Tetragonal Ag9Pt from first principles

Ag9Pt was modelled from Ag9Cu (P4/mmm) by replacing Cu by Pt.

The geometry is from r2SCAN (500 eV cutoff) under symmetry constraints. Values from the hybrid HSE06, PBEsol and the machine-learned potential PET-OMat-S follow a separate relaxation.

Computing times, on virtual CPUs of a shared Intel Xeon server
Method | k-points | One run
r2SCAN | 11×11×2 | 3 min on 1 CPU
PBEsol | 11×11×2 | 2.4 min on 1 CPU
HSE06 | 10×10×2 | 98 s on 8 CPUs
PET-OMat-S | n/a | under 1 s on 1 CPU
One run is the wall time to compute the 10-atom cell from scratch, at fixed geometry with those k-points, plus any analysis of its bands, orbitals and charges, which differs between methods.

HSE06 tends to make a metal's bands too wide and its moments too large, so a GGA is often nearer to measurement. The density of states is a broadened average over interpolated bands, and can be 20% or more from the value at the Fermi level itself.

Property | r2SCAN | HSE06 | PBEsol | PET-OMat-S
Formation energy (eV/atom) | −0.009 | 0.002 | 0.001 | −0.001
Volume per atom (Å³) | 17.01 | 17.38 | 16.43 | 17.52
Bulk modulus (GPa) | n/a | n/a | 131 | 97
Density of states at E_F (states/eV per atom) | 0.27 | 0.26 | 0.29 | n/a
Shear modulus (GPa) | n/a | n/a | 40 | 26
Debye temperature from elasticity (K) | n/a | n/a | 243 | 197
Highest phonon at Γ (cm⁻¹) | 173 | n/a | 184 | 168

It has no band gap in r2SCAN. It has none in HSE06 either.

At 0 K, r2SCAN finds no imaginary vibration at the zone centre.

The crystal is tetragonal (P4/mmm). Its primitive cell in POSCAR format:
Ag9Pt
1.0
2.872 0 0
0 2.872 0
0 0 20.6247
Pt Ag
1 9
Direct
0 0 0
0.5 0.5 0.5
0 0 0.1963
0 0 0.8037
0 0 0.3988
0 0 0.6012
0.5 0.5 0.096
0.5 0.5 0.904
0.5 0.5 0.2974
0.5 0.5 0.7026